Computed properties of Ca2Be4AsP3 (Cm)

This crystal was built from CaBe2P2 (P-3m1) by replacing 25% of the P by As in an ordered pattern.

The geometry is from PBE (our DFT code, 420 eV cutoff) under symmetry constraints. Single-point runs followed with the hybrid HSE06@PBE (GPAW).

Computing times, on virtual CPUs of a shared Intel Xeon (Granite Rapids) server
Method | k-points | One run
PBE (our DFT code) | 7×7×7 | 60 s on 1 CPU
HSE06@PBE (GPAW) | 4×4×4 | not given
One run is the wall time to compute the 10-atom cell from scratch, at fixed geometry with those k-points, plus any analysis of its bands, orbitals and charges, which differs between methods.

The formation energy's elemental references include orthorhombic P.

Monoclinic, Cm (No. 8), with a = 14.839 Å, b = 3.776 Å, c = 6.540 Å, β = 116.1°
Be 2a (0.6852, 0, 0.019), 2a (0.1889, 0, 0.522), 2a (0.3102, 0, 0.969), 2a (0.8103, 0, 0.485)
As 2a (0.8594, 0, 0.193)
P 2a (0.3577, 0, 0.691), 2a (0.1423, 0, 0.809), 2a (0.6425, 0, 0.310)
Ca 2a (0.0012, 0, 0.999), 2a (0.5022, 0, 0.504)

At 0 K, PBE finds no imaginary vibration at the zone centre. Its PBE energy of mixing from CaBe2P2 and CaBe2As2 in the P-3m1 structure is +4 meV/atom.

Property | Method and value
Band gap (eV) | PBE gives 0.66, HSE06@PBE gives 1.40
Formation energy (eV/atom) | PBE gives −0.716
Volume per atom (Å³) | PBE gives 16.45
Bulk modulus (GPa) | PBE gives 79
Harmonic-mean hole mass (m_e) | PBE gives 0.26
Shear modulus (GPa) | PBE gives 56
Debye temperature from elasticity (K) | PBE gives 573

In PBE the gap is indirect.